Relaxed structures: Li2Sn2C3

Hydrostatic pressure was applied to Li2Sn2C3. The atoms and the lattice relaxed at each pressure.

Li2Sn2C3 (R3m), at 2 GPa, relaxed in PBEsol (VASP):
{"group": "R3m", "cell": {"a": 3.468, "c": 27.377}, "sites": [["C", "3a", 0, 0, 0.2121], ["C", "3a", 0, 0, 0.7721], ["C", "3a", 0, 0, 0.9931], ["Li", "3a", 0, 0, 0.2901], ["Li", "3a", 0, 0, 0.9075], ["Sn", "3a", 0, 0, 0.135], ["Sn", "3a", 0, 0, 0.6932]]}

Li2Sn2C3 (R3m), at 4 GPa, relaxed in PBEsol (VASP):
{"group": "R3m", "cell": {"a": 3.446, "c": 27.214}, "sites": [["C", "3a", 0, 0, 0.0074], ["C", "3a", 0, 0, 0.2281], ["C", "3a", 0, 0, 0.7876], ["Li", "3a", 0, 0, 0.0921], ["Li", "3a", 0, 0, 0.71], ["Sn", "3a", 0, 0, 0.307], ["Sn", "3a", 0, 0, 0.8648]]}

Li2Sn2C3 (R3m), at 6 GPa, relaxed in PBEsol (VASP):
{"group": "R3m", "cell": {"a": 3.424, "c": 27.07}, "sites": [["C", "3a", 0, 0, 0.0078], ["C", "3a", 0, 0, 0.2282], ["C", "3a", 0, 0, 0.7874], ["Li", "3a", 0, 0, 0.0918], ["Li", "3a", 0, 0, 0.7101], ["Sn", "3a", 0, 0, 0.3071], ["Sn", "3a", 0, 0, 0.8646]]}
